Crystal record: Ga3BAsBi3 (Cm)

This crystal was derived from Ga4AsSb3 (I-42m) by replacing Sb by Bi, then replacing 25% of the Ga by B in an ordered pattern.

Method
r2SCAN: meta-GGA DFT (our DFT code), gave the structure
PBEsol: plane-wave DFT (our DFT code), relaxed for itself
PET-OMAD-S: machine-learned potential, relaxed for itself
LDA: plane-wave DFT (GPAW), at the r2SCAN geometry

Computing times, on virtual CPUs of a shared AMD EPYC server
Method | k-points | One run
r2SCAN (our DFT code) | 8×8×8 | 2.5 min on 2 CPUs
PBEsol (our DFT code) | 8×8×8 | 3 min on 1 CPU
LDA (GPAW) | 8×8×8 | not given
LAK (VASP) | 8×8×8 | not given
HSE06 (our DFT code) | 8×8×8 | 1.7 min on 16 CPUs
PET-OMAD-S | n/a | under 1 s on 1 CPU
One run is the wall time to compute the 8-atom cell from scratch, at fixed geometry with those k-points, plus any analysis of its bands, orbitals and charges, which differs between methods.

The density of states is a broadened average over interpolated bands, and can be 20% or more from the value at the Fermi level itself.

Structure
data_Ga3BAsBi3
_symmetry_space_group_name_H-M 'Cm'
_symmetry_Int_Tables_number 8
_cell_length_a 8.426
_cell_length_b 8.484
_cell_length_c 7.22
_cell_angle_alpha 90
_cell_angle_beta 124.97
_cell_angle_gamma 90
loop_
_atom_site_label
_atom_site_fract_x
_atom_site_fract_y
_atom_site_fract_z
B1 0.389 0 0.2343
Ga1 0.3795 0.2297 0.7645
Ga2 0.8514 0 0.2399
As1 0.484 0 0.0215
Bi1 0.0331 0 0.0123
Bi2 0.4918 0.2245 0.4815

Properties
Property | r2SCAN | PBEsol | PET-OMAD-S | LDA
Formation energy (eV/atom) | 0.117 | 0.185 | 0.187 | n/a
Volume per atom (Å³) | 26.43 | 26.13 | 26.12 | n/a
Bulk modulus (GPa) | n/a | 54 | 52 | n/a
Density of states within 0.4 eV of E_F (states/eV per atom) | 0.06 | 0.10 | n/a | 0.10
Shear modulus (GPa) | n/a | 30 | 25 | n/a
Debye temperature from elasticity (K) | n/a | 225 | 206 | n/a

It has no band gap in r2SCAN.

Stability
At 0 K, r2SCAN finds no imaginary vibration at the zone centre. In r2SCAN it is unstable against its elements.